Relaxed structures: KLaSn2O6

The crystal structure of KLaSn2O6 was changed from P4/mmm to Fm-3m or Cm. The composition was held, and the atoms and the lattice relaxed within each structure's symmetry.

KLaSn2O6 (P4/mmm), started as P4/mmm, unstable to distortion according to a learned potential, relaxed in PBEsol+D3 (SIESTA):
{"group": "P4/mmm", "cell": {"a": 4.058, "c": 8.242}, "sites": [["K", "1a", 0, 0, 0], ["La", "1b", 0, 0, 0.5], ["O", "1c", 0.5, 0.5, 0], ["O", "1d", 0.5, 0.5, 0.5], ["O", "4i", 0, 0.5, 0.2873], ["Sn", "2h", 0.5, 0.5, 0.2455]]}

KLaSn2O6 (Fm-3m), unstable to distortion according to a learned potential, relaxed in r2SCAN (our DFT code):
{"group": "Fm-3m", "cell": {"a": 8.102}, "sites": [["K", "4b", 0, 0, 0.5], ["La", "4a", 0, 0, 0], ["O", "24d", 0, 0.25, 0.25], ["Sn", "8c", 0.25, 0.25, 0.25]]}

KLaSn2O6 (Fm-3m), unstable to distortion according to a learned potential, relaxed in PBEsol (our DFT code):
{"group": "Fm-3m", "cell": {"a": 8.096}, "sites": [["K", "4b", 0, 0, 0.5], ["La", "4a", 0, 0, 0], ["O", "24d", 0, 0.25, 0.25], ["Sn", "8c", 0.25, 0.25, 0.25]]}

KLaSn2O6 (Fm-3m), unstable to distortion according to a learned potential, relaxed in PBEsol+D3 (SIESTA):
{"group": "Fm-3m", "cell": {"a": 8.134}, "sites": [["K", "4b", 0, 0, 0.5], ["La", "4a", 0, 0, 0], ["O", "24d", 0, 0.25, 0.25], ["Sn", "8c", 0.25, 0.25, 0.25]]}
